Relaxed structures: Nb6Mo5Al

One point defect at a time was put into Nb6Mo5Al: Nb vacancy (next to 1 Al, 7 Mo and 6 Nb); Mo vacancy (site 2 of 3); Mo vacancy (site 3 of 3). The perfect cell has 24 atoms. Its lattice was held, and the atoms relaxed.

Nb6Mo5Al (C2/m), relaxed in r2SCAN:
{"group": "C2/m", "cell": {"a": 7.905, "b": 13.674, "c": 4.534, "beta": 125.0}, "sites": [["Al", "2b", 0, 0.5, 0], ["Mo", "2c", 0, 0, 0.5], ["Mo", "4g", 0, 0.1686, 0], ["Mo", "4h", 0, 0.3402, 0.5], ["Nb", "4i", 0.2404, 0, 0.2404], ["Nb", "8j", 0.2464, 0.1687, 0.7466]]}

Nb6Mo5Al (C2/m), relaxed in PBEsol:
{"group": "C2/m", "cell": {"a": 7.848, "b": 13.557, "c": 4.5, "beta": 124.98}, "sites": [["Al", "2b", 0, 0.5, 0], ["Mo", "2c", 0, 0, 0.5], ["Mo", "4g", 0, 0.1685, 0], ["Mo", "4h", 0, 0.3397, 0.5], ["Nb", "4i", 0.24, 0, 0.2399], ["Nb", "8j", 0.2463, 0.1689, 0.7464]]}

A neutral Nb vacancy (next to 1 Al, 7 Mo and 6 Nb) in Nb6Mo5Al (C2/m), 24-atom cell, relaxed in r2SCAN:
23
Lattice="-2.2668 -3.2377 6.8368 2.2668 3.2377 6.8368 -4.5337 6.4754 0" pbc="T T T"
Mo -0.002 0.003 2.308
Nb -2.284 1.609 2.322
Nb -2.263 4.878 2.293
Nb 0 1.63 4.525
Mo -2.276 3.219 4.536
Nb -4.53 4.806 4.523
Mo -2.288 -0.01 4.64
Mo -2.252 6.467 4.642
Nb -2.27 -1.67 6.825
Nb -2.261 1.687 6.836
Mo -4.523 3.216 6.839
Mo -0.004 3.235 6.837
Nb -2.264 4.8 6.831
Al -4.531 6.475 6.844
Nb -2.274 8.177 6.841
Mo -2.264 0 9.032
Mo -2.269 6.471 9.032
Nb -0.005 1.648 9.154
Mo -2.269 3.247 9.174
Nb -4.513 4.835 9.169
Nb -2.273 1.597 11.365
Mo -4.518 6.455 11.382
Al -2.271 3.289 13.602

A neutral Nb vacancy (next to 1 Al, 7 Mo and 6 Nb) in Nb6Mo5Al (C2/m), 24-atom cell, relaxed in PBEsol:
23
Lattice="-2.25 -3.2151 6.7786 2.25 3.2151 6.7786 -4.4999 6.4302 0" pbc="T T T"
Mo -0.002 0.001 2.288
Nb -2.268 1.599 2.299
Nb -2.248 4.839 2.274
Nb -0.001 1.617 4.488
Mo -2.259 3.195 4.499
Nb -4.496 4.769 4.488
Mo -2.268 -0.01 4.599
Mo -2.238 6.418 4.601
Nb -2.256 -1.656 6.766
Nb -2.242 1.68 6.781
Mo -4.491 3.194 6.786
Mo -0.003 3.213 6.78
Nb -2.243 4.768 6.775
Al -4.497 6.426 6.788
Nb -2.258 8.123 6.782
Mo -2.246 -0.003 8.961
Mo -2.254 6.422 8.964
Nb -0.003 1.635 9.08
Mo -2.251 3.223 9.095
Nb -4.478 4.795 9.094
Nb -2.257 1.581 11.265
Mo -4.484 6.411 11.288
Al -2.254 3.29 13.455

A neutral Mo vacancy (site 2 of 3) in Nb6Mo5Al (C2/m), 24-atom cell, relaxed in r2SCAN:
23
Lattice="-2.2668 -3.2377 6.8368 2.2668 3.2377 6.8368 -4.5337 6.4754 0" pbc="T T T"
Mo 0 0 2.316
Nb -2.298 1.581 2.318
Nb -2.236 4.894 2.318
Nb 0.001 1.642 4.523
Mo -2.267 3.238 4.524
Nb -4.535 4.833 4.523
Mo -2.266 0.006 4.669
Mo -2.268 6.47 4.669
Nb -2.271 1.717 6.839
Mo -4.534 3.228 6.835
Mo 0 3.247 6.835
Nb -2.262 4.759 6.839
Nb -2.267 -1.681 6.851
Al 0 0 6.861
Nb -2.267 8.156 6.851
Mo -2.266 -0.005 9.019
Mo -2.268 6.48 9.019
Nb -0.039 1.67 9.153
Nb -4.495 4.805 9.153
Nb -2.269 1.609 11.316
Nb -2.265 4.867 11.316
Mo 0 0 11.367
Al -2.267 3.238 13.661

A neutral Mo vacancy (site 2 of 3) in Nb6Mo5Al (C2/m), 24-atom cell, relaxed in PBEsol:
23
Lattice="-2.25 -3.2151 6.7786 2.25 3.2151 6.7786 -4.4999 6.4302 0" pbc="T T T"
Mo 0 0 2.295
Nb -2.284 1.57 2.3
Nb -2.216 4.86 2.3
Nb 0.001 1.632 4.483
Mo -2.25 3.215 4.488
Nb -4.5 4.799 4.483
Mo -2.248 0.006 4.627
Mo -2.252 6.425 4.627
Nb -2.25 -1.672 6.791
Al 0 0 6.801
Nb -2.254 1.708 6.786
Mo -4.503 3.204 6.776
Mo 0.003 3.226 6.776
Nb -2.246 4.722 6.786
Nb -2.25 8.102 6.791
Mo -2.248 -0.01 8.947
Mo -2.252 6.44 8.947
Nb -0.04 1.66 9.076
Nb -4.46 4.77 9.076
Nb -2.252 1.6 11.216
Nb -2.248 4.831 11.216
Mo 0 0 11.271
Al -2.25 3.215 13.544

A neutral Mo vacancy (site 3 of 3) in Nb6Mo5Al (C2/m), 24-atom cell, relaxed in r2SCAN:
23
Lattice="-2.2668 -3.2377 6.8368 2.2668 3.2377 6.8368 -4.5337 6.4754 0" pbc="T T T"
Nb -2.26 1.574 2.335
Nb -2.26 4.87 2.327
Mo -4.523 6.484 2.296
Nb -0.045 1.617 4.522
Mo -2.268 3.241 4.532
Nb -4.579 4.858 4.531
Mo -2.267 6.475 4.654
Nb -2.276 -1.638 6.771
Nb -2.258 1.638 6.771
Mo -4.534 3.238 6.829
Mo 0 3.238 6.832
Nb -2.263 4.765 6.838
Nb -2.271 8.186 6.838
Al -4.479 6.475 6.879
Al -0.054 6.476 6.879
Mo -2.267 0 9.015
Mo -2.267 6.475 9.027
Mo -2.277 3.229 9.133
Nb -0.007 1.664 9.171
Nb -4.54 4.843 9.163
Nb -2.222 1.621 11.359
Nb -2.221 4.855 11.368
Mo -4.533 6.472 11.369

A neutral Mo vacancy (site 3 of 3) in Nb6Mo5Al (C2/m), 24-atom cell, relaxed in PBEsol:
23
Lattice="-2.25 -3.2151 6.7786 2.25 3.2151 6.7786 -4.4999 6.4302 0" pbc="T T T"
Nb -2.243 1.56 2.317
Nb -2.243 4.839 2.307
Mo -4.49 6.44 2.274
Nb -0.046 1.606 4.485
Mo -2.251 3.224 4.493
Nb -4.547 4.823 4.494
Mo -2.25 6.43 4.608
Nb -2.258 -1.625 6.711
Nb -2.242 1.625 6.711
Mo -4.5 3.215 6.771
Mo 0 3.215 6.774
Nb -2.246 4.729 6.779
Al -4.447 6.432 6.821
Al -0.053 6.429 6.821
Nb -2.254 8.131 6.779
Mo -2.25 0 8.944
Mo -2.25 6.43 8.954
Nb -0.007 1.655 9.095
Mo -2.26 3.205 9.053
Nb -4.507 4.807 9.085
Nb -2.204 1.609 11.264
Nb -2.203 4.822 11.272
Mo -4.499 6.421 11.271
